Relaxed structures: Si3GeSn2

Biaxial strain was applied to Si3GeSn2 in the (001) plane. Positive strain is tensile. Indices refer to the conventional cell of the ordered crystal (Imm2). On the tetragonal axes of the simpler crystal in which Si and Ge aren't told apart, (001) is of the type {001}. The atoms and the rest of the lattice relaxed, so that the only stress is the imposed one.

Si3GeSn2 (Imm2), +0.5% biaxial strain in the (001) plane, relaxed in PBEsol (VASP):
{"group": "Imm2", "cell": {"a": 4.14, "b": 4.155, "c": 17.455}, "sites": [["Ge", "2b", 0, 0.5, 0.156], ["Si", "2a", 0, 0, 0.0814], ["Si", "2b", 0, 0.5, 0.5095], ["Si", "2b", 0, 0.5, 0.8342], ["Sn", "2a", 0, 0, 0.4216], ["Sn", "2a", 0, 0, 0.7473]]}

Si3GeSn2 (Imm2), +1% biaxial strain in the (001) plane, relaxed in PBEsol (VASP):
{"group": "Imm2", "cell": {"a": 4.161, "b": 4.176, "c": 17.378}, "sites": [["Ge", "2b", 0, 0.5, 0.156], ["Si", "2a", 0, 0, 0.0813], ["Si", "2b", 0, 0.5, 0.5095], ["Si", "2b", 0, 0.5, 0.8342], ["Sn", "2a", 0, 0, 0.4217], ["Sn", "2a", 0, 0, 0.7473]]}

Si3GeSn2 (Imm2), +1.5% biaxial strain in the (001) plane, relaxed in PBEsol (VASP):
{"group": "Imm2", "cell": {"a": 4.181, "b": 4.196, "c": 17.299}, "sites": [["Ge", "2b", 0, 0.5, 0.156], ["Si", "2a", 0, 0, 0.0813], ["Si", "2b", 0, 0.5, 0.5095], ["Si", "2b", 0, 0.5, 0.8342], ["Sn", "2a", 0, 0, 0.4217], ["Sn", "2a", 0, 0, 0.7473]]}

Si3GeSn2 (Imm2), +1.5% biaxial strain in the (001) plane, other dimensions held, relaxed in PBEsol (VASP):
{"group": "Imm2", "cell": {"a": 4.181, "b": 4.196, "c": 17.532}, "sites": [["Ge", "2b", 0, 0.5, 0.1562], ["Si", "2a", 0, 0, 0.0813], ["Si", "2b", 0, 0.5, 0.5093], ["Si", "2b", 0, 0.5, 0.8342], ["Sn", "2a", 0, 0, 0.4216], ["Sn", "2a", 0, 0, 0.7474]]}
